Relaxed structures: Ge2Sb2Te5

Films of Ge2Sb2Te5 with (010) faces were cut to different thicknesses. Each has the bulk's composition, and bare surfaces. Indices refer to the conventional cell of the ordered crystal (Cm). On the tetragonal axes of the simpler crystal in which Ge and Sb aren't told apart, (010) is of the type {001}. The in-plane lattice was held at the bulk's, and all atoms relaxed.

Ge2Sb2Te5 (Cm), relaxed in r2SCAN (VASP):
{"group": "Cm", "cell": {"a": 13.594, "b": 6.083, "c": 9.589, "beta": 133.77}, "sites": [["Ge", "2a", 0.075, 0, 0.355], ["Ge", "2a", 0.4859, 0, 0.9749], ["Sb", "2a", 0.1785, 0.5, 0.7872], ["Sb", "2a", 0.3125, 0, 0.2014], ["Te", "2a", 0.0078, 0, 0.0149], ["Te", "2a", 0.105, 0.5, 0.4087], ["Te", "2a", 0.2172, 0, 0.8168], ["Te", "2a", 0.3122, 0.5, 0.2195], ["Te", "2a", 0.4058, 0, 0.6214]]}

The (010) surface of Ge2Sb2Te5 (Cm), 6.0 Å film, relaxed in r2SCAN (VASP):
18
Lattice="9.8209 -0.0706 0 -0.1179 9.5851 0 0 0 16.0054" pbc="T T F"
Te 0.846 6.847 6.28
Te 8.731 2.785 6.509
Te 6.576 8.653 6.511
Te 2.834 0.95 6.62
Te 4.746 4.763 6.582
Sb 8.046 5.711 6.586
Sb 1.856 3.847 6.737
Ge 3.973 7.448 6.802
Ge 0.069 9.523 6.75
Ge 8.943 2.62 9.204
Ge 5.038 4.695 9.255
Sb 6.707 8.605 9.268
Te 9.715 -0.065 9.424
Sb 3.195 0.954 9.42
Te 7.686 5.707 9.385
Te 1.724 3.895 9.494
Te 3.761 7.613 9.497
Te 5.815 2.019 9.726

The (010) surface of Ge2Sb2Te5 (Cm), 9.0 Å film, relaxed in r2SCAN (VASP):
27
Lattice="9.8209 -0.0706 0 -0.1179 9.5851 0 0 0 19.0108" pbc="T T F"
Te 0.782 6.908 6.324
Te 2.732 0.924 6.479
Sb 1.773 3.658 6.542
Sb 7.973 5.849 6.507
Te 6.621 8.544 6.51
Te 4.721 4.777 6.65
Te 8.765 2.911 6.701
Ge 4.12 7.382 6.689
Ge 0.067 9.514 6.704
Te 9.74 -0.011 9.505
Sb 3.192 1.012 9.505
Te 5.852 1.968 9.505
Ge 9.105 2.731 9.505
Te 1.843 3.979 9.505
Ge 4.989 4.598 9.505
Te 7.657 5.67 9.505
Te 3.752 7.65 9.505
Sb 6.702 8.561 9.505
Te 8.765 2.911 12.309
Ge 4.12 7.382 12.322
Ge 0.067 9.514 12.307
Te 4.721 4.777 12.361
Te 2.732 0.924 12.532
Sb 1.773 3.658 12.469
Sb 7.973 5.849 12.504
Te 6.621 8.544 12.501
Te 0.782 6.908 12.686

The (010) surface of Ge2Sb2Te5 (Cm), 12.0 Å film, relaxed in r2SCAN (VASP):
36
Lattice="9.8209 -0.0706 0 -0.1179 9.5851 0 0 0 22.0162" pbc="T T F"
Te 0.833 6.862 6.166
Te 6.581 8.627 6.34
Te 2.811 0.945 6.424
Te 8.745 2.791 6.365
Te 4.742 4.779 6.433
Sb 8.058 5.703 6.445
Sb 1.853 3.803 6.566
Ge 0.058 9.535 6.623
Ge 4.001 7.439 6.676
Ge 8.953 2.636 9.106
Ge 5.014 4.684 9.135
Sb 6.716 8.6 9.122
Te 9.724 -0.039 9.323
Sb 3.199 0.959 9.266
Te 7.658 5.699 9.276
Te 1.726 3.906 9.351
Te 3.772 7.624 9.399
Te 5.819 2.015 9.535
Te 0.85 6.843 12.481
Te 8.741 2.797 12.617
Te 2.806 0.942 12.741
Te 4.754 4.789 12.694
Te 6.577 8.663 12.665
Sb 8.051 5.716 12.75
Sb 1.864 3.843 12.894
Ge 3.983 7.464 12.911
Ge 0.044 9.511 12.881
Ge 8.971 2.611 15.34
Ge 5.028 4.707 15.393
Sb 6.705 8.56 15.451
Te 9.712 -0.049 15.583
Sb 3.206 0.945 15.571
Te 7.662 5.703 15.593
Te 1.729 3.87 15.676
Te 3.776 7.619 15.651
Te 5.803 2.034 15.85
